Relaxed structures: Ta2W3Mo

In Ta2W3Mo, every Mo atom was replaced by Nb or Re. Each began in the structure of Ta2W3Mo, and the atoms and the lattice relaxed within its symmetry.

Ta2W3Nb (Cmm2), relaxed in optB88-vdW (CP2K):
{"group": "Cmm2", "cell": {"a": 3.222, "b": 4.601, "c": 13.794}, "sites": [["Nb", "2b", 0, 0.5, 0.8407], ["Ta", "2a", 0, 0, 0.6652], ["Ta", "2b", 0, 0.5, 0.4923], ["W", "2a", 0, 0, 0.008], ["W", "2a", 0, 0, 0.3266], ["W", "2b", 0, 0.5, 0.1671]]}

Ta2W3Re (Cmm2), relaxed in optB88-vdW (CP2K):
{"group": "Cmm2", "cell": {"a": 3.196, "b": 4.573, "c": 13.547}, "sites": [["Re", "2b", 0, 0.5, 0.8382], ["Ta", "2a", 0, 0, 0.6745], ["Ta", "2b", 0, 0.5, 0.4973], ["W", "2a", 0, 0, 0.3271], ["W", "2a", 0, 0, 0.9993], ["W", "2b", 0, 0.5, 0.1636]]}
